Relaxed structures: Cd3SSeTe

In Cd3SSeTe, one Cd atom in 18 (site 6 of 6) was replaced by Zn, Ga or In. All runs used one cell of 36 atoms, in which the atoms and the lattice relaxed.

Cd3SSeTe (P3m1), relaxed in PBEsol (VASP):
{"group": "P3m1", "cell": {"a": 4.335, "c": 21.341}, "sites": [["Cd", "1b", "1/3", "2/3", 0.0092], ["Cd", "1b", "1/3", "2/3", 0.3362], ["Cd", "1b", "1/3", "2/3", 0.6732], ["Cd", "1c", "2/3", "1/3", 0.1723], ["Cd", "1c", "2/3", "1/3", 0.4868], ["Cd", "1c", "2/3", "1/3", 0.8234], ["S", "1b", "1/3", "2/3", 0.455], ["S", "1b", "1/3", "2/3", 0.7912], ["Se", "1b", "1/3", "2/3", 0.1322], ["Se", "1c", "2/3", "1/3", 0.2961], ["Te", "1c", "2/3", "1/3", 0.6191], ["Te", "1c", "2/3", "1/3", 0.9554]]}

Zn substituting for Cd (site 6 of 6) in Cd3SSeTe (P3m1), 1 in 18, relaxed in PBEsol (VASP):
{"group": "P31m", "cell": {"a": 7.468, "c": 21.313}, "sites": [["Cd", "1a", 0, 0, 0.5152], ["Cd", "1a", 0, 0, 0.8262], ["Cd", "2b", "1/3", "2/3", 0.1768], ["Cd", "2b", "1/3", "2/3", 0.5104], ["Cd", "2b", "1/3", "2/3", 0.8296], ["Cd", "3c", 0, 0.3264, 0.9925], ["Cd", "3c", 0, 0.3272, 0.3241], ["Cd", "3c", 0, 0.3359, 0.6635], ["S", "3c", 0, 0.3133, 0.2062], ["S", "3c", 0, 0.3354, 0.5446], ["Se", "1a", 0, 0, 0.7027], ["Se", "2b", "1/3", "2/3", 0.7056], ["Se", "3c", 0, 0.331, 0.8696], ["Te", "1a", 0, 0, 0.0527], ["Te", "1a", 0, 0, 0.3831], ["Te", "2b", "1/3", "2/3", 0.045], ["Te", "2b", "1/3", "2/3", 0.3776], ["Zn", "1a", 0, 0, 0.1782]]}

Ga substituting for Cd (site 6 of 6) in Cd3SSeTe (P3m1), 1 in 18, spin-polarized, relaxed in PBEsol (VASP):
{"group": "P31m", "cell": {"a": 7.519, "c": 21.226}, "sites": [["Cd", "1a", 0, 0, 0.5168], ["Cd", "1a", 0, 0, 0.8264], ["Cd", "2b", "1/3", "2/3", 0.1779], ["Cd", "2b", "1/3", "2/3", 0.511], ["Cd", "2b", "1/3", "2/3", 0.8293], ["Cd", "3c", 0, 0.3262, 0.3261], ["Cd", "3c", 0, 0.332, 0.9922], ["Cd", "3c", 0, 0.3358, 0.6637], ["Ga", "1a", 0, 0, 0.1771], ["S", "3c", 0, 0.3124, 0.2062], ["S", "3c", 0, 0.3356, 0.5442], ["Se", "1a", 0, 0, 0.7023], ["Se", "2b", "1/3", "2/3", 0.7048], ["Se", "3c", 0, 0.3313, 0.8688], ["Te", "1a", 0, 0, 0.0498], ["Te", "1a", 0, 0, 0.3836], ["Te", "2b", "1/3", "2/3", 0.0453], ["Te", "2b", "1/3", "2/3", 0.3769]]}

In substituting for Cd (site 6 of 6) in Cd3SSeTe (P3m1), 1 in 18, spin-polarized, relaxed in PBEsol (VASP):
{"group": "P31m", "cell": {"a": 7.551, "c": 21.295}, "sites": [["Cd", "1a", 0, 0, 0.5136], ["Cd", "1a", 0, 0, 0.8275], ["Cd", "2b", "1/3", "2/3", 0.1761], ["Cd", "2b", "1/3", "2/3", 0.5143], ["Cd", "2b", "1/3", "2/3", 0.8273], ["Cd", "3c", 0, 0.3331, 0.6639], ["Cd", "3c", 0, 0.3343, 0.3287], ["Cd", "3c", 0, 0.3358, 0.99], ["In", "1a", 0, 0, 0.1787], ["S", "3c", 0, 0.333, 0.5447], ["S", "3c", 0, 0.3391, 0.2093], ["Se", "1a", 0, 0, 0.7035], ["Se", "2b", "1/3", "2/3", 0.7033], ["Se", "3c", 0, 0.3333, 0.867], ["Te", "1a", 0, 0, 0.0432], ["Te", "1a", 0, 0, 0.3802], ["Te", "2b", "1/3", "2/3", 0.0439], ["Te", "2b", "1/3", "2/3", 0.3812]]}
